Relaxed structures: TaW2Si6

In TaW2Si6, every Ta atom was replaced by V or Hf. Each began in the structure of TaW2Si6, and the atoms and the lattice relaxed within its symmetry.

VW2Si6 (C2/m), relaxed in r2SCAN (our DFT code):
{"group": "C2/m", "cell": {"a": 8.412, "b": 3.185, "c": 9.53, "beta": 112.19}, "sites": [["Si", "4i", 0.1623, 0.5, 0.2144], ["Si", "4i", 0.1661, 0.5, 0.8932], ["Si", "4i", 0.1673, 0.5, 0.5572], ["V", "2a", 0, 0, 0], ["W", "4i", 0.0006, 0, 0.6672]]}

VW2Si6 (C2/m), relaxed in PBEsol (VASP):
{"group": "C2/m", "cell": {"a": 8.422, "b": 3.178, "c": 9.51, "beta": 112.12}, "sites": [["Si", "4i", 0.1624, 0.5, 0.2143], ["Si", "4i", 0.166, 0.5, 0.8932], ["Si", "4i", 0.1676, 0.5, 0.5573], ["V", "2a", 0, 0, 0], ["W", "4i", 0.0005, 0, 0.6673]]}

HfW2Si6 (C2/m), relaxed in r2SCAN (our DFT code):
{"group": "C2/m", "cell": {"a": 8.588, "b": 3.24, "c": 9.962, "beta": 111.75}, "sites": [["Hf", "2a", 0, 0, 0], ["Si", "4i", 0.1595, 0.5, 0.8664], ["Si", "4i", 0.1667, 0.5, 0.5552], ["Si", "4i", 0.1671, 0.5, 0.2309], ["W", "4i", 0.0023, 0, 0.3417]]}

HfW2Si6 (C2/m), relaxed in PBEsol (VASP):
{"group": "C2/m", "cell": {"a": 8.613, "b": 3.231, "c": 9.887, "beta": 111.77}, "sites": [["Hf", "2a", 0, 0, 0], ["Si", "4i", 0.1615, 0.5, 0.8704], ["Si", "4i", 0.1668, 0.5, 0.5552], ["Si", "4i", 0.1671, 0.5, 0.2302], ["W", "4i", 0.002, 0, 0.3408]]}
